Crystal record: Hf2Zr3N5 (I4/mmm)

This crystal was built from Hf2Ti3N5 (I4/mmm; itself made from TiN by substitution) by replacing Ti by Zr.

Method
Structure relaxed by PBEsol in our DFT code. Relaxed separately: the machine-learned potential PET-OMat-S.

Computing times, on virtual CPUs of a shared Intel Xeon (Granite Rapids) server
Method | k-points | One run
PBEsol (our DFT code) | 10×10×10 | 2.1 min on 1 CPU
rSCAN (VASP) | 10×10×10 | not given
PET-OMat-S | n/a | under 1 s on 1 CPU
One run is the wall time to compute the 10-atom cell from scratch, at fixed geometry with those k-points, plus any analysis of its bands, orbitals and charges, which differs between methods.

The density of states is a broadened average over interpolated bands, and can be 20% or more from the value at the Fermi level itself.

Structure
data_Hf2Zr3N5
_symmetry_space_group_name_H-M 'I4/mmm'
_symmetry_Int_Tables_number 139
_cell_length_a 3.203
_cell_length_b 3.203
_cell_length_c 22.694
_cell_angle_alpha 90
_cell_angle_beta 90
_cell_angle_gamma 90
loop_
_atom_site_label
_atom_site_fract_x
_atom_site_fract_y
_atom_site_fract_z
N1 0 0 0.1009
N2 0 0 0.2987
N3 0 0 0.5
Zr1 0 0 0
Zr2 0 0 0.4
Hf1 0 0 0.1996

Properties
Formation energy (eV/atom): PBEsol gives −1.911, PET-OMat-S gives −1.813
Volume per atom (Å³): PBEsol gives 11.64, PET-OMat-S gives 11.94
Bulk modulus (GPa): PET-OMat-S gives 243
Density of states at E_F (states/eV per atom): PBEsol gives 0.32

It has no band gap in PBEsol, and the states at the Fermi level are mainly Zr d and Hf d.

Stability
At 0 K, PET-OMat-S finds no imaginary vibration in a supercell of 40 atoms.